Relaxed structures: Bi2O2Te

In Bi2O2Te, every Bi atom was replaced by P, As or Sb. Each began in the structure of Bi2O2Te, and the atoms and the lattice relaxed within its symmetry.

Bi2O2Te (I4/mmm), relaxed in rMS-RPBEl (VASP):
{"group": "I4/mmm", "cell": {"a": 4.003, "c": 12.813}, "sites": [["Bi", "4e", 0, 0, 0.3474], ["O", "4d", 0, 0.5, 0.25], ["Te", "2a", 0, 0, 0]]}

Bi2O2Te (I4/mmm), relaxed in r2SCAN+D3(BJ)-ATM (our DFT code):
{"group": "I4/mmm", "cell": {"a": 3.975, "c": 12.707}, "sites": [["Bi", "4e", 0, 0, 0.3465], ["O", "4d", 0, 0.5, 0.25], ["Te", "2a", 0, 0, 0]]}

Bi2O2Te (I4/mmm), relaxed in HISS (our DFT code):
{"group": "I4/mmm", "cell": {"a": 3.951, "c": 12.719}, "sites": [["Bi", "4e", 0, 0, 0.3453], ["O", "4d", 0, 0.5, 0.25], ["Te", "2a", 0, 0, 0]]}

P2O2Te (I4/mmm), unstable to distortion according to a learned potential, relaxed in r2SCAN (our DFT code):
{"group": "I4/mmm", "cell": {"a": 3.508, "c": 11.641}, "sites": [["O", "4d", 0, 0.5, 0.25], ["P", "4e", 0, 0, 0.3381], ["Te", "2a", 0, 0, 0]]}

P2O2Te (I4/mmm), unstable to distortion according to a learned potential, relaxed in LDA (VASP):
{"group": "I4/mmm", "cell": {"a": 3.465, "c": 11.316}, "sites": [["O", "4d", 0, 0.5, 0.25], ["P", "4e", 0, 0, 0.3401], ["Te", "2a", 0, 0, 0]]}

P2O2Te (I4/mmm), unstable to distortion according to a learned potential, relaxed in rMS-RPBEl (VASP):
{"group": "I4/mmm", "cell": {"a": 3.494, "c": 11.572}, "sites": [["O", "4d", 0, 0.5, 0.25], ["P", "4e", 0, 0, 0.3401], ["Te", "2a", 0, 0, 0]]}

P2O2Te (I4/mmm), unstable to distortion according to a learned potential, relaxed in r2SCAN+D3(BJ)-ATM (our DFT code):
{"group": "I4/mmm", "cell": {"a": 3.495, "c": 11.531}, "sites": [["O", "4d", 0, 0.5, 0.25], ["P", "4e", 0, 0, 0.3393], ["Te", "2a", 0, 0, 0]]}

As2O2Te (I4/mmm), unstable to distortion according to a learned potential, relaxed in LDA (VASP):
{"group": "I4/mmm", "cell": {"a": 3.615, "c": 11.6}, "sites": [["As", "4e", 0, 0, 0.3441], ["O", "4d", 0, 0.5, 0.25], ["Te", "2a", 0, 0, 0]]}

As2O2Te (I4/mmm), unstable to distortion according to a learned potential, relaxed in rMS-RPBEl (VASP):
{"group": "I4/mmm", "cell": {"a": 3.657, "c": 11.832}, "sites": [["As", "4e", 0, 0, 0.3445], ["O", "4d", 0, 0.5, 0.25], ["Te", "2a", 0, 0, 0]]}

As2O2Te (I4/mmm), unstable to distortion according to a learned potential, relaxed in r2SCAN+D3(BJ)-ATM (our DFT code):
{"group": "I4/mmm", "cell": {"a": 3.641, "c": 11.807}, "sites": [["As", "4e", 0, 0, 0.3429], ["O", "4d", 0, 0.5, 0.25], ["Te", "2a", 0, 0, 0]]}

As2O2Te (I4/mmm), unstable to distortion according to a learned potential, relaxed in HSE06 (our DFT code):
{"group": "I4/mmm", "cell": {"a": 3.63, "c": 11.771}, "sites": [["As", "4e", 0, 0, 0.3422], ["O", "4d", 0, 0.5, 0.25], ["Te", "2a", 0, 0, 0]]}

As2O2Te (I4/mmm), unstable to distortion according to a learned potential, relaxed in HISS (our DFT code):
{"group": "I4/mmm", "cell": {"a": 3.614, "c": 11.749}, "sites": [["As", "4e", 0, 0, 0.3414], ["O", "4d", 0, 0.5, 0.25], ["Te", "2a", 0, 0, 0]]}

Sb2O2Te (I4/mmm), unstable to distortion according to a learned potential, relaxed in r2SCAN (our DFT code):
{"group": "I4/mmm", "cell": {"a": 3.871, "c": 12.471}, "sites": [["O", "4d", 0, 0.5, 0.25], ["Sb", "4e", 0, 0, 0.3457], ["Te", "2a", 0, 0, 0]]}

Sb2O2Te (I4/mmm), unstable to distortion according to a learned potential, relaxed in LDA (VASP):
{"group": "I4/mmm", "cell": {"a": 3.83, "c": 12.18}, "sites": [["O", "4d", 0, 0.5, 0.25], ["Sb", "4e", 0, 0, 0.3474], ["Te", "2a", 0, 0, 0]]}

Sb2O2Te (I4/mmm), unstable to distortion according to a learned potential, relaxed in rMS-RPBEl (VASP):
{"group": "I4/mmm", "cell": {"a": 3.872, "c": 12.435}, "sites": [["O", "4d", 0, 0.5, 0.25], ["Sb", "4e", 0, 0, 0.3475], ["Te", "2a", 0, 0, 0]]}

Sb2O2Te (I4/mmm), unstable to distortion according to a learned potential, relaxed in r2SCAN+D3(BJ)-ATM (our DFT code):
{"group": "I4/mmm", "cell": {"a": 3.858, "c": 12.38}, "sites": [["O", "4d", 0, 0.5, 0.25], ["Sb", "4e", 0, 0, 0.3464], ["Te", "2a", 0, 0, 0]]}
